Relaxed structures: WMo3S4Se4

One point defect at a time was put into WMo3S4Se4: Se vacancy (site 3 of 4); Mo vacancy (next to 3 S and 3 Se); Se-on-Mo antisite (next to 6 S). The perfect cell has 36 atoms. Its lattice was held, and the atoms relaxed.

A neutral Se vacancy (site 3 of 4) in WMo3S4Se4 (P3m1), 36-atom cell, relaxed in PBE+D3(BJ) (VASP):
{"group": "P31m", "cell": {"a": 5.563, "c": 24.814}, "sites": [["Mo", "1a", 0, 0, 0.3764], ["Mo", "1a", 0, 0, 0.8766], ["Mo", "2b", "1/3", "2/3", 0.3764], ["Mo", "2b", "1/3", "2/3", 0.8767], ["Mo", "3c", 0, 0.6667, 0.626], ["S", "1a", 0, 0, 0.1891], ["S", "1a", 0, 0, 0.5637], ["S", "1a", 0, 0, 0.6882], ["S", "2b", "1/3", "2/3", 0.187], ["S", "2b", "1/3", "2/3", 0.5637], ["S", "2b", "1/3", "2/3", 0.6882], ["S", "3c", 0, 0.6672, 0.9383], ["Se", "2b", "1/3", "2/3", 0.0566], ["Se", "3c", 0, 0.6666, 0.8076], ["Se", "3c", 0, 0.6666, 0.3079], ["Se", "3c", 0, 0.6667, 0.4449], ["W", "3c", 0, 0.6782, 0.1258]]}

A neutral Mo vacancy (next to 3 S and 3 Se) in WMo3S4Se4 (P3m1), 36-atom cell, relaxed in PBE+D3(BJ) (VASP):
{"group": "P31m", "cell": {"a": 5.563, "c": 24.814}, "sites": [["Mo", "1a", 0, 0, 0.3747], ["Mo", "2b", "1/3", "2/3", 0.3747], ["Mo", "2b", "1/3", "2/3", 0.8825], ["Mo", "3c", 0, 0.6663, 0.6249], ["S", "1a", 0, 0, 0.1876], ["S", "1a", 0, 0, 0.5628], ["S", "1a", 0, 0, 0.6873], ["S", "2b", "1/3", "2/3", 0.1877], ["S", "2b", "1/3", "2/3", 0.5627], ["S", "2b", "1/3", "2/3", 0.6873], ["S", "3c", 0, 0.6605, 0.9399], ["Se", "1a", 0, 0, 0.0562], ["Se", "2b", "1/3", "2/3", 0.056], ["Se", "3c", 0, 0.6667, 0.3063], ["Se", "3c", 0, 0.6667, 0.4432], ["Se", "3c", 0, 0.6719, 0.8112], ["W", "3c", 0, 0.6662, 0.1256]]}

A neutral Se-on-Mo antisite (next to 6 S) in WMo3S4Se4 (P3m1), 36-atom cell, relaxed in PBE+D3(BJ) (VASP):
36
Lattice="0 5.5634 0 -4.818 -2.7817 0 0 0 24.814" pbc="T T T"
Se -3.217 -1.842 1.42
Se -1.611 0.94 1.42
Se -0.005 3.722 1.42
W -1.611 -0.914 3.146
W -3.217 1.867 3.146
W -0.005 1.867 3.146
S -3.217 -1.842 4.685
S -1.611 0.94 4.685
S -0.005 3.722 4.685
Se -1.611 -0.917 7.637
Se -3.217 1.865 7.637
Se -0.005 1.864 7.637
Mo -3.217 -1.844 9.336
Mo -1.611 0.938 9.336
Mo -0.005 3.719 9.336
Se -1.609 -0.918 11.036
Se -3.22 1.864 11.036
Se -0.005 1.865 11.039
S -1.771 0.912 13.933
S -3.057 3.694 13.933
S -0.005 3.808 13.973
Mo -1.565 -0.9 15.526
Se -0.005 1.313 15.517
Mo -3.264 1.882 15.526
S -1.77 0.914 17.115
S -3.058 3.695 17.115
S -0.005 3.811 17.088
Se -1.609 -0.913 20.025
Se -3.22 1.869 20.025
Se -0.005 1.87 20.022
Mo -3.217 -1.839 21.739
Mo -1.611 0.942 21.739
Mo -0.005 3.724 21.739
S -1.611 -0.912 23.269
S -3.217 1.87 23.269
S -0.005 1.869 23.269
